Relaxed structures: Ni2Ge3

Films of Ni2Ge3 with (10-10) faces were cut to different thicknesses. Each has the bulk's composition, and bare surfaces. The in-plane lattice was held at the bulk's, and all atoms relaxed.

The (10-10) surface of Ni2Ge3 (P-3m1), 3.5 Å film, relaxed in PBE (GPAW):
5
Lattice="4.0159 0 0 0 5.3981 0 0 0 15.3248" pbc="T T F"
Ge 0 3.337 6.408
Ni 0 0.982 6.858
Ge 2.008 0 7.662
Ni 0 4.416 8.466
Ge 0 2.061 8.916

The (10-10) surface of Ni2Ge3 (P-3m1), 7.0 Å film, relaxed in PBE (GPAW):
10
Lattice="4.0159 0 0 0 5.3981 0 0 0 18.812" pbc="T T F"
Ge 0 3.375 6.679
Ni 0 0.991 6.961
Ge 2.008 5.177 7.212
Ni 0 4.574 8.914
Ge 0 1.833 9.087
Ge 2.008 3.565 9.725
Ni 2.008 0.824 9.898
Ge 0 0.221 11.6
Ni 2.008 4.407 11.851
Ge 2.008 2.023 12.133

The (10-10) surface of Ni2Ge3 (P-3m1), 10.5 Å film, relaxed in PBE (GPAW):
15
Lattice="4.0159 0 0 0 5.3981 0 0 0 22.2991" pbc="T T F"
Ge 0 3.166 6.514
Ni 0 0.766 6.989
Ge 2.008 4.91 7.166
Ni 0 4.326 8.871
Ge 0 1.831 8.993
Ge 2.008 3.478 9.932
Ni 2.008 0.923 10.114
Ge 0 0 11.15
Ni 2.008 4.475 12.185
Ge 2.008 1.92 12.367
Ge 0 3.568 13.306
Ni 0 1.072 13.428
Ge 2.008 0.488 15.133
Ni 0 4.632 15.31
Ge 0 2.232 15.785
